Relaxed structures: GaVC2

A uniaxial stress strained GaVC2 along [0001]. Positive strain is tensile. Indices refer to the conventional cell of the ordered crystal (P3m1). The atoms and the rest of the lattice relaxed, so that the only stress is the imposed one.

GaVC2 (P3m1), +1.5% uniaxial strain along [0001], relaxed in PBEsol:
{"group": "P3m1", "cell": {"a": 3.364, "c": 9.484}, "sites": [["C", "1a", 0, 0, 0.7425], ["C", "1b", "1/3", "2/3", 0.519], ["C", "1b", "1/3", "2/3", 0.953], ["C", "1c", "2/3", "1/3", 0.2323], ["Ga", "1b", "1/3", "2/3", 0.193], ["Ga", "1c", "2/3", "1/3", 0.4525], ["V", "1a", 0, 0, 0.943], ["V", "1b", "1/3", "2/3", 0.7168]]}

GaVC2 (P3m1), +3% uniaxial strain along [0001], relaxed in PBEsol:
{"group": "P3m1", "cell": {"a": 3.353, "c": 9.624}, "sites": [["C", "1a", 0, 0, 0.7428], ["C", "1b", "1/3", "2/3", 0.5205], ["C", "1b", "1/3", "2/3", 0.9544], ["C", "1c", "2/3", "1/3", 0.2359], ["Ga", "1b", "1/3", "2/3", 0.1935], ["Ga", "1c", "2/3", "1/3", 0.4515], ["V", "1a", 0, 0, 0.9397], ["V", "1b", "1/3", "2/3", 0.7137]]}

GaVC2 (P3m1), +4.5% uniaxial strain along [0001], relaxed in PBEsol:
{"group": "P3m1", "cell": {"a": 3.341, "c": 9.764}, "sites": [["C", "1a", 0, 0, 0.7432], ["C", "1b", "1/3", "2/3", 0.5213], ["C", "1b", "1/3", "2/3", 0.9565], ["C", "1c", "2/3", "1/3", 0.2393], ["Ga", "1b", "1/3", "2/3", 0.1944], ["Ga", "1c", "2/3", "1/3", 0.4504], ["V", "1a", 0, 0, 0.9368], ["V", "1b", "1/3", "2/3", 0.7101]]}

GaVC2 (P3m1), +4.5% uniaxial strain along [0001], other dimensions held, relaxed in PBEsol:
{"group": "P3m1", "cell": {"a": 3.373, "c": 9.764}, "sites": [["C", "1a", 0, 0, 0.7424], ["C", "1b", "1/3", "2/3", 0.5217], ["C", "1b", "1/3", "2/3", 0.9541], ["C", "1c", "2/3", "1/3", 0.2387], ["Ga", "1b", "1/3", "2/3", 0.1958], ["Ga", "1c", "2/3", "1/3", 0.4515], ["V", "1a", 0, 0, 0.9362], ["V", "1b", "1/3", "2/3", 0.7115]]}
